Relaxed structures: NbSe2

The amount of N in NbSe2 was varied, by putting it in place of one Se atom (site 1 of 2) in cells of 48 and 12 atoms. In each cell the atoms and the lattice relaxed.

NbSe2 (P63/mmc), relaxed in r2SCAN+D3(BJ) (our DFT code):
{"group": "P6_3/mmc", "cell": {"a": 3.471, "c": 25.023}, "sites": [["Nb", "2a", 0, 0, 0], ["Nb", "2b", 0, 0, 0.25], ["Se", "4f", "1/3", "2/3", 0.066], ["Se", "4f", "1/3", "2/3", 0.6839]]}

NbSe2 (P63/mmc), relaxed in LDA (GPAW):
{"group": "P6_3/mmc", "cell": {"a": 3.395, "c": 24.006}, "sites": [["Nb", "2a", 0, 0, 0], ["Nb", "2b", 0, 0, 0.25], ["Se", "4f", "1/3", "2/3", 0.0694], ["Se", "4f", "1/3", "2/3", 0.6811]]}

N substituting for Se (site 1 of 2) in NbSe2 (P63/mmc), 3.12% N, relaxed in r2SCAN+D3(BJ) (our DFT code):
{"group": "P3m1", "cell": {"a": 6.928, "c": 24.996}, "sites": [["N", "1a", 0, 0, 0.0342], ["Nb", "1b", "1/3", "2/3", 0.0023], ["Nb", "1b", "1/3", "2/3", 0.2493], ["Nb", "1b", "1/3", "2/3", 0.5001], ["Nb", "1b", "1/3", "2/3", 0.7504], ["Nb", "3d", 0.3098, 0.1549, 0.0041], ["Nb", "3d", 0.32, 0.16, 0.2498], ["Nb", "3d", 0.3333, 0.1667, 0.5001], ["Nb", "3d", 0.3468, 0.1734, 0.7506], ["Se", "1a", 0, 0, 0.4339], ["Se", "1a", 0, 0, 0.6865], ["Se", "1a", 0, 0, 0.8146], ["Se", "1c", "2/3", "1/3", 0.1859], ["Se", "1c", "2/3", "1/3", 0.3139], ["Se", "1c", "2/3", "1/3", 0.5662], ["Se", "1c", "2/3", "1/3", 0.9404], ["Se", "3d", 0.0021, 0.5011, 0.6835], ["Se", "3d", 0.0024, 0.5012, 0.8174], ["Se", "3d", 0.1665, 0.333, 0.5663], ["Se", "3d", 0.1671, 0.3342, 0.1825], ["Se", "3d", 0.1681, 0.3363, 0.3165], ["Se", "3d", 0.1682, 0.3364, 0.9346], ["Se", "3d", 0.5001, 0.0002, 0.4339], ["Se", "3d", 0.5016, 0.0032, 0.068]]}

N substituting for Se (site 1 of 2) in NbSe2 (P63/mmc), 3.12% N, relaxed in rVV10 (our DFT code):
{"group": "P3m1", "cell": {"a": 7.019, "c": 25.246}, "sites": [["N", "1a", 0, 0, 0.0344], ["Nb", "1b", "1/3", "2/3", 0.0024], ["Nb", "1b", "1/3", "2/3", 0.2491], ["Nb", "1b", "1/3", "2/3", 0.5002], ["Nb", "1b", "1/3", "2/3", 0.7506], ["Nb", "3d", 0.309, 0.1545, 0.0042], ["Nb", "3d", 0.321, 0.1605, 0.2496], ["Nb", "3d", 0.3333, 0.1667, 0.5001], ["Nb", "3d", 0.3453, 0.1727, 0.7508], ["Se", "1a", 0, 0, 0.4331], ["Se", "1a", 0, 0, 0.6859], ["Se", "1a", 0, 0, 0.8156], ["Se", "1c", "2/3", "1/3", 0.1851], ["Se", "1c", "2/3", "1/3", 0.3145], ["Se", "1c", "2/3", "1/3", 0.567], ["Se", "1c", "2/3", "1/3", 0.9399], ["Se", "3d", 0.0017, 0.5008, 0.6832], ["Se", "3d", 0.0019, 0.501, 0.8182], ["Se", "3d", 0.1665, 0.333, 0.5671], ["Se", "3d", 0.1668, 0.3337, 0.1817], ["Se", "3d", 0.168, 0.336, 0.3169], ["Se", "3d", 0.1684, 0.3368, 0.9339], ["Se", "3d", 0.5001, 0.0002, 0.4331], ["Se", "3d", 0.5017, 0.0034, 0.0687]]}

N substituting for Se (site 1 of 2) in NbSe2 (P63/mmc), 3.12% N, relaxed in HSE06+D3(BJ) (our DFT code):
{"group": "P3m1", "cell": {"a": 6.777, "c": 23.888}, "sites": [["N", "1a", 0, 0, 0.0366], ["Nb", "1b", "1/3", "2/3", 0.0018], ["Nb", "1b", "1/3", "2/3", 0.2489], ["Nb", "1b", "1/3", "2/3", 0.5002], ["Nb", "1b", "1/3", "2/3", 0.7507], ["Nb", "3d", 0.3114, 0.1557, 0.0039], ["Nb", "3d", 0.3189, 0.1594, 0.2498], ["Nb", "3d", 0.3333, 0.1667, 0.5002], ["Nb", "3d", 0.3478, 0.1739, 0.7509], ["Se", "1a", 0, 0, 0.4304], ["Se", "1a", 0, 0, 0.6841], ["Se", "1a", 0, 0, 0.8176], ["Se", "1c", "2/3", "1/3", 0.1833], ["Se", "1c", "2/3", "1/3", 0.3166], ["Se", "1c", "2/3", "1/3", 0.5698], ["Se", "1c", "2/3", "1/3", 0.9368], ["Se", "3d", 0.0021, 0.5011, 0.6807], ["Se", "3d", 0.0026, 0.5013, 0.8209], ["Se", "3d", 0.1664, 0.3328, 0.57], ["Se", "3d", 0.1667, 0.3334, 0.1791], ["Se", "3d", 0.1678, 0.3356, 0.931], ["Se", "3d", 0.1684, 0.3368, 0.3195], ["Se", "3d", 0.5002, 0.0004, 0.4304], ["Se", "3d", 0.5016, 0.0033, 0.0713]]}

N substituting for Se (site 1 of 2) in NbSe2 (P63/mmc), 12.5% N, relaxed in r2SCAN+D3(BJ) (our DFT code):
12
Lattice="3.4172 0 0 -1.7086 2.9594 0 0 0 24.4634" pbc="T T T"
Nb 0 0 0.618
N 0 1.973 1.24
Se 1.709 0.986 4.17
Nb 0 0 5.848
Se 1.709 0.986 7.517
Se 0 1.973 10.482
Nb 0 0 12.156
Se 1.709 0.986 13.829
Se 0 1.973 16.793
Nb 0 0 18.469
Se 0 1.973 20.14
Se 1.709 0.986 23.286

N substituting for Se (site 1 of 2) in NbSe2 (P63/mmc), 12.5% N, relaxed in rVV10 (our DFT code):
12
Lattice="3.4621 0 0 -1.7311 2.9983 0 0 0 24.704" pbc="T T T"
Nb 0 0 0.621
N 0 1.999 1.243
Se 1.731 0.999 4.19
Nb 0 0 5.903
Se 1.731 0.999 7.604
Se 0 1.999 10.571
Nb 0 0 12.281
Se 1.731 0.999 13.989
Se 0 1.999 16.953
Nb 0 0 18.662
Se 0 1.999 20.367
Se 1.731 0.999 23.489

N substituting for Se (site 1 of 2) in NbSe2 (P63/mmc), 12.5% N, relaxed in LDA (GPAW):
12
Lattice="3.3541 0 0 -1.6771 2.9048 0 0 0 23.6632" pbc="T T T"
Nb 0 0 0.569
N 0 1.937 1.185
Se 1.677 0.968 4.037
Nb 0 0 5.722
Se 1.677 0.968 7.383
Se 0 1.937 10.094
Nb 0 0 11.777
Se 1.677 0.968 13.456
Se 0 1.937 16.159
Nb 0 0 17.829
Se 0 1.937 19.5
Se 1.677 0.968 22.436

N substituting for Se (site 1 of 2) in NbSe2 (P63/mmc), 12.5% N, relaxed in HSE06+D3(BJ) (our DFT code):
12
Lattice="3.3564 0 0 -1.6782 2.9067 0 0 0 23.3358" pbc="T T T"
Nb 0 0 0.563
N 0 1.938 1.199
Se 1.678 0.969 3.929
Nb 0 0 5.608
Se 1.678 0.969 7.267
Se 0 1.938 9.933
Nb 0 0 11.613
Se 1.678 0.969 13.287
Se 0 1.938 15.943
Nb 0 0 17.613
Se 0 1.938 19.279
Se 1.678 0.969 22.113
